Relaxed structures from a DFT study of Al on Mg's site in MgF2 (P42/mnm)

They can include metastable forms and reference structures, such as a clean host or a free molecule. Learned potentials proposed many of the starting structures, and made any amorphous part.

A periodic cell (1 Al, 52 F and 25 Mg atoms, charge -1), relaxed in HSE06:
78
Lattice="9.2388 0 -3.0447 0 4.6194 -9.1341 4.6194 9.2388 0" pbc="T T T"
Mg 6.948 6.895 -10.665
F 8.361 5.5 -10.637
F 10.164 8.37 -10.63
F 8.345 10.113 -10.641
Mg 11.496 11.541 -10.636
F 10.116 12.954 -10.609
Mg 4.631 9.255 -9.162
Mg 4.591 4.634 -9.126
Mg 9.21 4.655 -9.059
F 6.016 6.017 -9.128
F 10.621 6.078 -9.103
F 1.38 6.21 -9.1
F 7.839 7.815 -9.13
F 3.252 7.864 -9.144
Mg 9.23 9.226 -9.12
F 6.08 10.575 -9.14
F 10.62 10.637 -9.114
F 7.892 12.413 -9.126
F 12.411 12.481 -9.11
Al 4.797 13.664 -9.122
F 12.938 10.177 -7.675
F 5.523 3.736 -7.613
F 3.694 5.538 -7.594
F 8.313 5.552 -7.57
Mg 6.908 6.938 -7.599
Mg 11.551 6.941 -7.606
Mg 2.315 6.972 -7.598
F 5.511 8.324 -7.641
F 10.138 8.333 -7.603
F 8.325 10.124 -7.609
F 3.712 10.177 -7.638
Mg 6.947 11.538 -7.611
Mg 11.529 11.564 -7.605
F 1.026 3.643 -7.196
F 3.312 3.162 -6.066
F 7.808 3.255 -6.104
Mg 4.628 4.617 -6.081
Mg 9.236 4.628 -6.063
F 6.017 6.015 -6.085
F 10.641 6.026 -6.087
F 7.83 7.836 -6.09
F 3.21 7.866 -6.093
Mg 9.22 9.245 -6.081
Mg 4.618 9.262 -6.136
F 6.076 10.578 -6.081
F 10.597 10.664 -6.112
F 5.505 8.32 -4.705
F 12.908 10.197 -4.72
Mg 2.314 2.325 -4.581
Mg 6.929 2.299 -4.577
F 5.523 3.68 -4.576
F 10.159 3.734 -4.573
F 3.716 5.53 -4.565
F 8.325 5.513 -4.583
Mg 11.546 6.947 -4.571
F 10.153 8.346 -4.612
F 0.913 3.739 -4.505
Mg 6.915 6.944 -4.535
F 8.324 10.133 -4.537
F 1.384 1.464 -3.086
Mg 4.642 4.6 -3.051
F 6.136 5.842 -3.088
F 10.626 5.981 -3.052
F 8.041 7.699 -3.096
F 3.185 7.857 -3.078
Mg 4.605 9.27 -3.116
F 6.019 1.391 -3.043
F 3.234 3.225 -3.044
F 7.839 3.204 -3.043
Mg 9.229 4.606 -3.048
F 12.227 7.881 -3.002
Mg 9.265 9.21 -3.045
F 5.77 8.159 -2.202
F 3.691 0.901 -1.532
Mg 2.296 2.316 -1.534
F 5.53 3.673 -1.523
F 3.738 5.555 -1.545
Mg 6.971 6.9 -1.545

A periodic cell (52 F and 26 Mg atoms), relaxed in DD-RSH-CAM:
78
Lattice="9.2388 0 -3.0447 0 4.6194 -9.1341 4.6194 9.2388 0" pbc="T T T"
F 8.335 5.523 -10.657
Mg 6.929 6.929 -10.656
F 10.143 8.335 -10.656
F 8.335 10.143 -10.657
Mg 11.548 11.549 -10.657
F 10.143 12.954 -10.656
Mg 4.619 4.619 -9.134
Mg 9.239 4.619 -9.134
F 1.406 6.025 -9.134
F 6.025 6.025 -9.134
F 10.645 6.025 -9.134
F 3.214 7.833 -9.134
F 7.833 7.833 -9.134
Mg 4.619 9.239 -9.134
Mg 9.239 9.239 -9.134
F 6.025 10.645 -9.134
F 10.645 10.645 -9.134
F 7.833 12.452 -9.134
F 12.452 12.452 -9.134
F 0.904 3.716 -7.612
F 5.523 3.715 -7.612
F 3.715 5.523 -7.612
F 8.335 5.523 -7.612
Mg 2.31 6.929 -7.612
Mg 6.929 6.929 -7.612
F 5.523 8.335 -7.612
F 10.143 8.335 -7.612
F 3.716 10.143 -7.612
F 8.335 10.143 -7.612
F 12.954 10.143 -7.612
Mg 6.929 11.549 -7.612
Mg 11.549 11.549 -7.612
F 3.214 3.214 -6.089
F 7.833 3.214 -6.089
Mg 4.619 4.619 -6.089
Mg 9.239 4.619 -6.089
F 6.025 6.025 -6.089
F 10.645 6.025 -6.089
F 3.214 7.833 -6.089
F 7.833 7.833 -6.089
Mg 4.619 9.239 -6.089
Mg 9.239 9.239 -6.089
F 6.025 10.645 -6.089
F 10.645 10.645 -6.089
Mg 2.31 2.31 -4.567
Mg 6.929 2.31 -4.567
F 0.904 3.716 -4.567
F 5.523 3.716 -4.567
F 10.143 3.716 -4.567
F 3.716 5.523 -4.567
F 8.335 5.523 -4.567
Mg 2.31 6.929 -4.567
Mg 6.929 6.929 -4.567
Mg 11.548 6.929 -4.567
F 5.523 8.335 -4.567
F 10.143 8.335 -4.567
F 8.335 10.143 -4.567
F 12.954 10.143 -4.567
F 1.406 1.406 -3.045
F 6.025 1.406 -3.045
F 3.214 3.214 -3.045
F 7.833 3.214 -3.045
Mg 4.619 4.619 -3.045
Mg 9.239 4.619 -3.045
F 6.025 6.025 -3.045
F 10.645 6.025 -3.045
F 3.214 7.833 -3.045
F 7.833 7.833 -3.045
F 12.452 7.833 -3.045
Mg 4.619 9.239 -3.045
Mg 9.239 9.239 -3.045
F 3.716 0.904 -1.522
Mg 2.31 2.31 -1.522
F 5.523 3.716 -1.522
F 3.716 5.523 -1.522
Mg 6.929 6.929 -1.522
F 5.523 8.335 -1.522
Mg 0 0 0

A periodic cell (1 Al, 52 F and 25 Mg atoms, charge +1), relaxed in DD-RSH-CAM:
78
Lattice="9.2388 0 -3.0447 0 4.6194 -9.1341 4.6194 9.2388 0" pbc="T T T"
F 8.397 5.464 -10.832
Mg 6.903 6.96 -10.668
F 10.156 8.317 -10.671
F 8.36 10.133 -10.653
F 10.162 12.96 -10.667
Mg 11.548 11.548 -10.634
F 6.059 6.01 -9.159
F 10.632 6.006 -9.159
F 7.857 7.799 -9.159
F 12.472 12.467 -9.15
Al 0.002 4.619 -9.128
Mg 4.637 4.614 -9.136
Mg 9.242 4.618 -9.106
F 1.284 5.901 -9.138
F 3.175 7.795 -9.138
Mg 4.604 9.23 -9.136
Mg 9.262 9.22 -9.132
F 6.029 10.643 -9.136
F 10.661 10.645 -9.125
F 7.839 12.443 -9.138
F 5.468 13.012 -7.789
F 5.53 3.714 -7.606
F 3.704 5.519 -7.632
F 8.337 5.513 -7.616
Mg 2.32 6.927 -7.597
Mg 6.934 6.928 -7.612
F 5.516 8.331 -7.625
F 10.157 8.325 -7.607
F 8.355 10.125 -7.614
F 12.962 10.149 -7.606
F 3.715 10.154 -7.624
Mg 6.965 11.514 -7.63
Mg 11.553 11.551 -7.599
F 3.181 3.231 -6.119
F 7.855 3.183 -6.059
Mg 4.613 4.63 -6.094
Mg 9.241 4.618 -6.08
F 6.025 6.03 -6.091
F 10.651 6.026 -6.091
F 3.211 7.831 -6.088
F 7.839 7.827 -6.087
Mg 4.621 9.239 -6.098
Mg 9.251 9.227 -6.084
F 10.683 10.625 -6.059
F 6.009 10.673 -6.118
Mg 2.309 2.307 -4.579
F 0.901 3.709 -4.573
F 5.51 3.732 -4.565
F 10.148 3.703 -4.554
F 3.707 5.533 -4.572
F 8.346 5.526 -4.553
Mg 2.312 6.929 -4.567
Mg 6.93 6.929 -4.567
Mg 11.541 6.929 -4.582
F 5.527 8.344 -4.564
F 8.332 10.143 -4.573
Mg 6.9 2.341 -4.548
F 10.159 8.338 -4.546
F 8.399 0.842 -4.386
F 3.203 3.214 -3.055
Mg 4.621 9.239 -3.074
F 1.391 1.389 -3.027
F 6.023 1.415 -3.04
F 7.834 3.215 -3.042
Mg 4.601 4.638 -3.047
Mg 9.258 4.628 -3.042
F 6.005 6.061 -3.019
F 10.688 6.063 -3.04
F 7.802 7.849 -3.019
F 3.232 7.851 -3.019
F 12.578 7.955 -3.043
Mg 9.227 9.244 -3.042
F 3.7 0.898 -1.511
Mg 2.317 2.312 -1.545
F 5.503 3.726 -1.526
F 3.707 5.541 -1.508
Mg 6.959 6.899 -1.509
F 5.462 8.399 -1.343

A periodic cell (1 Al, 52 F and 25 Mg atoms, net moment 1 μB), relaxed in DD-RSH-CAM:
78
Lattice="9.2388 0 -3.0447 0 4.6194 -9.1341 4.6194 9.2388 0" pbc="T T T"
F 10.148 8.304 -10.65
F 10.165 12.956 -10.661
Mg 6.938 6.928 -10.648
F 8.36 10.142 -10.648
Mg 11.557 11.532 -10.636
F 8.293 5.586 -10.331
Mg 4.632 4.631 -9.138
F 1.463 5.9 -9.115
F 10.685 5.984 -9.108
F 5.984 6.062 -9.108
F 3.195 7.804 -9.135
F 7.808 7.884 -9.107
Mg 4.615 9.217 -9.144
Mg 9.251 9.221 -9.126
F 6.029 10.649 -9.137
F 10.64 10.64 -9.136
F 7.833 12.449 -9.136
F 12.477 12.424 -9.12
Al 4.64 13.836 -9.112
Mg 9.226 4.627 -9.027
F 12.949 10.138 -7.703
F 5.466 13.01 -7.74
F 5.516 3.724 -7.632
F 3.722 5.513 -7.604
Mg 2.324 6.906 -7.592
Mg 6.933 6.937 -7.609
F 5.522 8.341 -7.616
F 10.158 8.321 -7.604
F 3.71 10.117 -7.628
F 8.341 10.128 -7.617
Mg 6.966 11.517 -7.627
Mg 11.544 11.548 -7.602
F 8.351 5.551 -7.538
F 3.188 3.225 -6.113
F 7.774 3.305 -6.121
Mg 4.633 4.618 -6.094
Mg 9.234 4.619 -6.05
F 6.03 6.034 -6.08
F 10.658 6.014 -6.072
F 3.221 7.815 -6.09
F 7.84 7.84 -6.078
Mg 4.621 9.233 -6.121
Mg 9.252 9.235 -6.089
F 6.019 10.672 -6.121
F 10.561 10.698 -6.127
F 12.851 10.264 -5.008
Mg 2.326 2.301 -4.574
Mg 6.921 2.322 -4.584
F 5.514 3.729 -4.568
F 10.139 3.686 -4.551
F 3.727 5.509 -4.566
Mg 2.326 6.909 -4.559
Mg 6.941 6.929 -4.566
Mg 11.568 6.917 -4.569
F 5.538 8.336 -4.595
F 10.169 8.335 -4.558
F 8.338 10.132 -4.577
F 0.908 3.701 -4.533
F 8.354 5.538 -4.531
F 1.453 1.368 -3.07
F 3.253 7.786 -3.057
Mg 4.608 9.25 -3.142
F 5.996 1.437 -3.044
F 3.217 3.203 -3.047
F 7.81 3.249 -3.04
Mg 4.625 4.612 -3.045
Mg 9.248 4.604 -3.029
F 10.662 6.028 -3.038
F 6.018 6.058 -3.022
F 7.815 7.849 -3.023
F 12.573 7.756 -3.022
Mg 9.255 9.249 -3.046
F 3.72 0.891 -1.525
Mg 2.316 2.286 -1.536
F 5.523 3.723 -1.522
F 3.717 5.503 -1.524
Mg 6.96 6.905 -1.512
F 5.464 8.396 -1.38

A periodic cell (1 Al, 52 F and 25 Mg atoms, charge -1), relaxed in HSE06:
78
Lattice="9.2388 0 -3.0447 0 4.6194 -9.1341 4.6194 9.2388 0" pbc="T T T"
Mg 6.938 6.904 -10.665
F 8.354 5.506 -10.624
F 10.168 8.361 -10.629
F 8.347 10.102 -10.634
Mg 11.491 11.525 -10.625
F 10.111 12.944 -10.606
Mg 4.634 9.267 -9.153
Mg 4.587 4.635 -9.128
Mg 9.219 4.644 -9.063
F 6.011 6.021 -9.13
F 10.631 6.066 -9.101
F 1.417 6.211 -9.092
F 7.839 7.813 -9.133
F 3.261 7.874 -9.142
Mg 9.237 9.212 -9.119
F 6.07 10.6 -9.141
F 10.619 10.625 -9.107
F 7.875 12.423 -9.127
F 12.415 12.477 -9.109
Al 4.755 13.698 -9.097
F 12.942 10.178 -7.673
F 5.515 3.734 -7.622
F 3.707 5.545 -7.591
F 8.322 5.555 -7.581
Mg 6.913 6.935 -7.601
Mg 11.553 6.937 -7.603
Mg 2.33 6.974 -7.59
F 5.523 8.332 -7.635
F 10.141 8.329 -7.599
F 8.316 10.115 -7.619
F 3.711 10.17 -7.623
Mg 6.952 11.536 -7.609
Mg 11.531 11.563 -7.605
F 1.015 3.639 -7.236
F 3.303 3.165 -6.065
F 7.781 3.285 -6.115
Mg 4.627 4.616 -6.085
Mg 9.232 4.626 -6.069
F 6.019 6.011 -6.092
F 10.641 6.019 -6.086
F 7.837 7.835 -6.093
F 3.219 7.866 -6.085
Mg 9.22 9.246 -6.083
Mg 4.627 9.263 -6.123
F 6.083 10.582 -6.076
F 10.565 10.687 -6.122
F 12.867 10.236 -4.8
F 5.519 8.314 -4.69
Mg 2.321 2.319 -4.572
Mg 6.904 2.319 -4.584
F 5.51 3.69 -4.569
F 10.155 3.725 -4.581
F 3.718 5.532 -4.567
F 8.329 5.507 -4.583
Mg 11.547 6.943 -4.571
F 10.157 8.348 -4.614
F 0.913 3.726 -4.513
Mg 6.925 6.936 -4.546
F 8.328 10.13 -4.536
F 1.397 1.453 -3.084
F 6.139 5.851 -3.092
F 8.039 7.697 -3.101
F 3.196 7.844 -3.077
Mg 4.611 9.263 -3.104
F 6.015 1.393 -3.042
F 3.234 3.232 -3.041
F 7.836 3.204 -3.045
Mg 4.638 4.614 -3.046
Mg 9.229 4.595 -3.049
F 10.621 5.969 -3.05
F 12.22 7.851 -2.99
Mg 9.269 9.208 -3.044
F 5.78 8.155 -2.174
F 3.704 0.907 -1.536
Mg 2.303 2.313 -1.533
F 5.532 3.687 -1.519
F 3.734 5.553 -1.541
Mg 6.988 6.889 -1.546

A periodic cell (1 Al, 52 F and 25 Mg atoms, charge -1), relaxed in DD-RSH-CAM:
78
Lattice="9.2388 0 -3.0447 0 4.6194 -9.1341 4.6194 9.2388 0" pbc="T T T"
Mg 6.935 6.902 -10.661
F 8.36 5.497 -10.6
F 10.153 8.368 -10.619
F 8.343 10.1 -10.64
Mg 11.475 11.515 -10.63
F 10.097 12.946 -10.604
Mg 4.644 9.27 -9.157
Mg 4.589 4.632 -9.127
F 6.018 6.026 -9.129
F 10.643 6.077 -9.101
F 1.452 6.261 -9.092
F 7.825 7.813 -9.131
F 3.276 7.889 -9.14
Mg 9.226 9.219 -9.118
F 6.069 10.616 -9.138
F 10.615 10.634 -9.111
F 7.861 12.427 -9.124
F 12.404 12.461 -9.112
Al 4.722 13.736 -9.083
Mg 9.231 4.633 -9.042
F 12.951 10.165 -7.673
F 5.508 3.734 -7.619
F 3.715 5.539 -7.595
F 8.325 5.542 -7.581
Mg 6.913 6.933 -7.599
Mg 11.552 6.94 -7.605
Mg 2.34 6.994 -7.589
F 5.525 8.343 -7.639
F 10.131 8.335 -7.605
F 8.325 10.116 -7.613
F 3.72 10.164 -7.623
Mg 6.955 11.538 -7.595
Mg 11.531 11.558 -7.609
F 1.031 3.63 -7.184
F 3.307 3.16 -6.053
F 7.779 3.272 -6.119
Mg 4.628 4.615 -6.085
Mg 9.227 4.623 -6.063
F 6.024 6.017 -6.094
F 10.638 6.025 -6.09
F 7.831 7.827 -6.096
F 3.217 7.865 -6.087
Mg 9.223 9.242 -6.087
Mg 4.632 9.264 -6.128
F 6.093 10.585 -6.07
F 10.576 10.683 -6.129
F 12.861 10.24 -4.826
F 5.512 8.323 -4.709
Mg 2.324 2.32 -4.568
Mg 6.907 2.313 -4.598
F 5.515 3.696 -4.575
F 10.149 3.736 -4.58
F 3.727 5.524 -4.569
F 8.329 5.495 -4.579
Mg 11.524 6.928 -4.573
F 10.143 8.345 -4.619
F 0.908 3.734 -4.491
Mg 6.919 6.94 -4.545
F 8.342 10.126 -4.54
F 1.418 1.462 -3.076
Mg 4.646 4.611 -3.052
F 6.137 5.855 -3.1
F 8.034 7.698 -3.11
F 3.183 7.83 -3.075
Mg 4.617 9.26 -3.111
F 6.034 1.388 -3.042
F 3.242 3.228 -3.042
F 7.834 3.184 -3.044
Mg 9.223 4.587 -3.045
F 10.603 5.955 -3.048
F 12.174 7.814 -2.996
Mg 9.269 9.203 -3.047
F 5.785 8.144 -2.214
Mg 6.981 6.895 -1.558
F 3.713 0.905 -1.532
Mg 2.319 2.336 -1.53
F 5.535 3.699 -1.524
F 3.741 5.546 -1.542

A periodic cell (1 Al, 52 F and 25 Mg atoms, net moment 1 μB), relaxed in DD-RSH-CAM:
78
Lattice="9.2388 0 -3.0447 0 4.6194 -9.1341 4.6194 9.2388 0" pbc="T T T"
Al 9.215 4.65 -12.161
F 8.39 5.469 -10.781
Mg 6.892 6.957 -10.658
F 10.144 8.359 -10.645
F 8.345 10.132 -10.647
Mg 11.532 11.568 -10.632
F 10.135 12.967 -10.639
F 6.04 6.009 -9.151
Mg 4.606 9.26 -9.151
Mg 4.599 4.612 -9.126
F 1.283 6.092 -9.112
F 10.606 6.072 -9.114
F 3.191 7.829 -9.135
F 7.839 7.801 -9.148
Mg 9.232 9.246 -9.123
F 6.048 10.61 -9.137
F 10.639 10.656 -9.121
F 7.859 12.425 -9.136
F 12.415 12.491 -9.105
Mg 9.249 4.614 -9.036
F 5.519 3.726 -7.6
F 3.689 5.528 -7.614
F 8.322 5.522 -7.58
Mg 6.912 6.931 -7.61
Mg 2.296 6.952 -7.597
Mg 11.537 6.951 -7.61
F 5.503 8.329 -7.65
F 10.131 8.347 -7.606
F 8.337 10.139 -7.602
F 3.715 10.174 -7.633
F 12.949 10.159 -7.642
Mg 6.926 11.556 -7.609
Mg 11.535 11.56 -7.597
F 0.966 3.672 -7.289
F 3.265 3.185 -6.064
F 7.843 3.186 -6.055
Mg 4.606 4.626 -6.089
Mg 9.246 4.62 -6.056
F 6.02 6.016 -6.101
F 10.643 6.041 -6.082
F 7.832 7.822 -6.102
F 3.201 7.851 -6.098
Mg 9.225 9.24 -6.081
Mg 4.622 9.25 -6.13
F 6.057 10.606 -6.075
F 10.669 10.636 -6.066
F 5.516 8.318 -4.663
Mg 2.318 2.312 -4.57
F 5.508 3.712 -4.57
F 3.703 5.537 -4.572
F 8.345 5.507 -4.568
Mg 6.93 6.917 -4.57
Mg 11.546 6.96 -4.579
F 10.151 8.353 -4.576
Mg 6.899 2.33 -4.547
F 0.912 3.724 -4.499
F 10.149 3.73 -4.542
F 8.339 10.135 -4.547
F 8.393 0.852 -4.427
F 1.378 1.445 -3.057
Mg 4.612 4.634 -3.053
F 6.079 5.933 -3.088
F 7.925 7.763 -3.089
F 3.176 7.879 -3.066
Mg 4.639 9.229 -3.145
F 6.025 1.409 -3.033
F 3.219 3.218 -3.038
F 7.827 3.208 -3.035
Mg 9.243 4.639 -3.032
F 10.664 6.05 -3.043
F 12.373 7.963 -3.021
Mg 9.234 9.221 -3.04
F 5.646 8.228 -1.965
F 3.691 0.896 -1.514
Mg 2.301 2.316 -1.533
F 5.496 3.714 -1.524
F 3.715 5.559 -1.529
Mg 6.938 6.917 -1.545
